Lu2MnGa8 (P4/mmm)

The starting structure is that of Er2CoGa8 (P4/mmm), with Co replaced by Mn, and Er replaced by Lu.

VASP relaxed the atoms and the lattice in PBE, with PBE PAW potentials (Mn_pv, Ga_d, Lu_3), a 520 eV cutoff, Gaussian smearing of 0.1 eV and 5×5×3 k-points along the computed cell's own vectors. The spins are collinear and spin–orbit coupling is left out, so no moment has an orbital part. An atom's moment is the part within a sphere round it, so the atoms' moments needn't add up to the cell's. In a test, such moments on V to Ni lay typically 0.2 to 0.4 μB from measured ordered moments. In a test, a search of spin orders like the one below ended with antiparallel spins for three in four known antiferromagnets, and with parallel ones for seven in eight ferromagnets.

Computing times, on virtual CPUs of a shared Intel Xeon server
Method | k-points | Work | Runs | Total CPU time
PBE (VASP) | 5×5×3 | 1 cell of 22 atoms, relaxed | 9 | 8.8 h
A total includes any relaxation, mostly from another method's geometry, and further runs for band edges, spin states, other properties or references, whose cells and meshes can differ.

The PBE formation energy is against the pure elements, each relaxed by the same method, and has no fitted corrections. In a test on known compounds, such values lay typically 0.05 eV per atom from measured enthalpies, and over 0.18 in one case of ten. It doesn't show whether the crystal is stable against other compounds.

Net spin moment of the 22-atom cell: PBE gives 0.00 μB
Formation energy: PBE gives −0.382 eV/atom
Volume: PBE gives 18.13 Å³ per atom

In PBE the state given has antiparallel spins that cancel, and no gap or one of under 0.1 eV. Its spins started with sizes of 4 μB on Mn. The cell was doubled to hold this order. The crystal was first relaxed from a start with parallel spins, and two other patterns of signs were then tried at that geometry. The lower lay 24 meV per atom of Mn below the first state, so it was relaxed in its turn and is the one given. The first had parallel spins, with a net moment of 4.50 μB for this cell. An order that wasn't tried may lie lower. The relaxation kept the symmetry of the atoms and their starting spins. Any distortions of under 0.02 Å were then averaged out.

The crystal is tetragonal (P4/mmm). Its 22-atom cell in fractional coordinates:
a, b, c = 6, 6, 11.08 Å; α, β, γ = 90°, 90°, 90°
Mn 0.5 0 0
Mn 0 0.5 0
Ga 0.75 0.25 0.8791
Ga 0.75 0.75 0.8791
Ga 0 0 0.6912
Ga 0.75 0.25 0.5
Ga 0.75 0.75 0.5
Ga 0 0 0.3088
Ga 0.75 0.25 0.1209
Ga 0.75 0.75 0.1209
Ga 0.25 0.75 0.8791
Ga 0.25 0.25 0.8791
Ga 0.5 0.5 0.6912
Ga 0.25 0.75 0.5
Ga 0.25 0.25 0.5
Ga 0.5 0.5 0.3088
Ga 0.25 0.75 0.1209
Ga 0.25 0.25 0.1209
Lu 0.5 0 0.6906
Lu 0.5 0 0.3094
Lu 0 0.5 0.6906
Lu 0 0.5 0.3094

Spin moments in μB, in the same order of atoms:
PBE: 2.29 −2.29 0.00 0.00 0.00 0.00 0.00 0.00 0.00 0.00 0.00 0.00 0.00 0.00 0.00 0.00 0.00 0.00 0.08 0.08 −0.08 −0.08